Relaxed structures: CaMgRh2Ge2

One point defect at a time was put into CaMgRh2Ge2: Mg vacancy; Ca vacancy. The perfect cell has 24 atoms. Its lattice was held, and the atoms relaxed.

CaMgRh2Ge2 (C2/m), relaxed in r2SCAN (VASP):
{"group": "C2/m", "cell": {"a": 7.382, "b": 4.262, "c": 6.959, "beta": 90.0}, "sites": [["Ca", "2a", 0, 0, 0], ["Ge", "4i", 0.1666, 0.5, 0.2762], ["Mg", "2c", 0, 0, 0.5], ["Rh", "4i", 0.1668, 0.5, 0.6369]]}

CaMgRh2Ge2 (C2/m), relaxed in PBEsol (VASP):
{"group": "C2/m", "cell": {"a": 7.364, "b": 4.252, "c": 6.833, "beta": 90.0}, "sites": [["Ca", "2a", 0, 0, 0], ["Ge", "4i", 0.1666, 0.5, 0.272], ["Mg", "2c", 0, 0, 0.5], ["Rh", "4i", 0.1668, 0.5, 0.6391]]}

A neutral Mg vacancy in CaMgRh2Ge2 (C2/m), 24-atom cell, relaxed in r2SCAN (VASP):
{"group": "C2/m", "cell": {"a": 13.917, "b": 8.524, "c": 10.145, "beta": 133.31}, "sites": [["Ca", "4h", 0, 0.2505, 0.5], ["Ca", "4i", 0.2469, 0, 0.0002], ["Ge", "4i", 0.0561, 0, 0.3297], ["Ge", "4i", 0.0576, 0.5, 0.3328], ["Ge", "8j", 0.1917, 0.2477, 0.1646], ["Mg", "2b", 0, 0.5, 0], ["Mg", "4f", 0.25, 0.25, 0.5], ["Rh", "4i", 0.2328, 0, 0.3282], ["Rh", "4i", 0.2397, 0.5, 0.3334], ["Rh", "8j", 0.014, 0.2462, 0.1644]]}

A neutral Mg vacancy in CaMgRh2Ge2 (C2/m), 24-atom cell, relaxed in PBEsol (VASP):
{"group": "C2/m", "cell": {"a": 13.667, "b": 8.503, "c": 10.046, "beta": 132.86}, "sites": [["Ca", "4h", 0, 0.2506, 0.5], ["Ca", "4i", 0.2473, 0, 0.0003], ["Ge", "4i", 0.0538, 0, 0.3293], ["Ge", "4i", 0.0564, 0.5, 0.3329], ["Ge", "8j", 0.1935, 0.2473, 0.1643], ["Mg", "2b", 0, 0.5, 0], ["Mg", "4f", 0.25, 0.25, 0.5], ["Rh", "4i", 0.2335, 0, 0.3275], ["Rh", "4i", 0.2412, 0.5, 0.3332], ["Rh", "8j", 0.0129, 0.2459, 0.1642]]}

A neutral Ca vacancy in CaMgRh2Ge2 (C2/m), 24-atom cell, relaxed in r2SCAN (VASP):
{"group": "C2/m", "cell": {"a": 13.917, "b": 8.524, "c": 10.145, "beta": 133.31}, "sites": [["Ca", "2b", 0, 0.5, 0], ["Ca", "4f", 0.25, 0.25, 0.5], ["Ge", "4i", 0.1959, 0, 0.6663], ["Ge", "4i", 0.1964, 0.5, 0.6725], ["Ge", "8j", 0.0547, 0.2435, 0.8372], ["Mg", "4h", 0, 0.2539, 0.5], ["Mg", "4i", 0.2447, 0, 0.0015], ["Rh", "4i", 0.012, 0.5, 0.67], ["Rh", "4i", 0.0149, 0, 0.6637], ["Rh", "8j", 0.2321, 0.2474, 0.8324]]}

A neutral Ca vacancy in CaMgRh2Ge2 (C2/m), 24-atom cell, relaxed in PBEsol (VASP):
{"group": "C2/m", "cell": {"a": 13.667, "b": 8.503, "c": 10.046, "beta": 132.86}, "sites": [["Ca", "2b", 0, 0.5, 0], ["Ca", "4f", 0.25, 0.25, 0.5], ["Ge", "4i", 0.1978, 0, 0.6664], ["Ge", "4i", 0.199, 0.5, 0.6734], ["Ge", "8j", 0.0526, 0.2426, 0.8378], ["Mg", "4h", 0, 0.2544, 0.5], ["Mg", "4i", 0.2453, 0, 0.0017], ["Rh", "4i", 0.0106, 0.5, 0.6704], ["Rh", "4i", 0.0135, 0, 0.6635], ["Rh", "8j", 0.2333, 0.2471, 0.8324]]}
